TlCrMo2O8 (P-3m1)

The starting structure is that of ScTlMo2O8 (P-3m1), with Sc replaced by Cr.

VASP relaxed the atoms and the lattice in PBE+U, with PBE PAW potentials (O, Cr_pv, Mo_pv, Tl_d), a 520 eV cutoff, Gaussian smearing of 0.05 eV, U = 3.7 eV on Cr d, U = 4.38 eV on Mo d and 5×5×3 k-points along the computed cell's own vectors. r2SCAN was run once at that geometry, with no U, from the same starting spins. Its potential for Cr has the 3p shell in the core. The spins are collinear and spin–orbit coupling is left out, so no moment has an orbital part. An atom's moment is the part within a sphere round it, so the atoms' moments needn't add up to the cell's. In a test, such moments on V to Ni lay typically 0.2 to 0.4 μB from measured ordered moments. In a test, a search of spin orders like the one below ended with antiparallel spins for three in four known antiferromagnets, and with parallel ones for seven in eight ferromagnets.

Computing times, on virtual CPUs of a shared Intel Xeon server
Method | k-points | Work | Runs | Total CPU time
PBE+U (VASP) | 5×5×3 | 1 cell of 12 atoms, relaxed | 6 | 3.3 h
r2SCAN (VASP) | 5×5×3 | 1 cell of 12 atoms, fixed geometry | 1 | 8.1 min
A total includes any relaxation, mostly from another method's geometry, and further runs for band edges, spin states, other properties or references, whose cells and meshes can differ.

The PBE+U formation energy is against the pure elements, each relaxed by the same method but with no U on Cr or Mo. It includes the fitted corrections of Wang et al. (2021) that the Materials Project uses: −0.687 eV for each O, −1.999 eV for each Cr and −3.202 eV for each Mo. In a test on known compounds, such values lay typically 0.05 eV per atom from measured enthalpies, and over 0.18 in one case of ten. It doesn't show whether the crystal is stable against other compounds.

The crystal is trigonal (P-3m1). Its 12-atom cell in extended XYZ format, in Å:
12
Lattice="5.7353 0 0 -2.8677 4.9669 0 0 0 7.6287" pbc="T T T"
O 4.343 0.804 1.184
O 2.868 3.359 1.184
O 1.392 0.804 1.184
O 1.476 4.163 6.444
O 0 3.311 4.179
O 2.868 1.656 3.449
O -1.476 4.163 6.444
O 0 1.607 6.444
Cr 0 0 0
Mo 2.868 1.656 1.726
Mo 0 3.311 5.902
Tl 0 0 3.814

Spin moments in μB, in the same order of atoms:
PBE+U: −0.01 −0.01 −0.01 −0.01 0.01 0.01 −0.01 −0.01 2.87 0.03 0.03 0.00
r2SCAN: −0.01 −0.01 −0.01 −0.01 0.02 0.02 −0.01 −0.01 2.80 0.04 0.04 0.00

Net spin moment of the 12-atom cell: PBE+U gives 3.00 μB, r2SCAN gives 2.99 μB
Formation energy: PBE+U gives −2.044 eV/atom
Volume: PBE+U gives 18.11 Å³ per atom

In PBE+U the state given has parallel spins, and a gap at the computed k-points. Its spins started with sizes of 4 μB on Cr and 1 μB on Mo. The crystal was first relaxed from a start with parallel spins, and two other patterns of signs were then tried at that geometry. The first state is the one given. The nearest other had antiparallel spins that cancel, and lay within 1 meV per atom of Cr of it, above or below. So small a difference leaves the true order open. The relaxation kept the symmetry of the atoms and their starting spins. Any distortions of under 0.02 Å were then averaged out.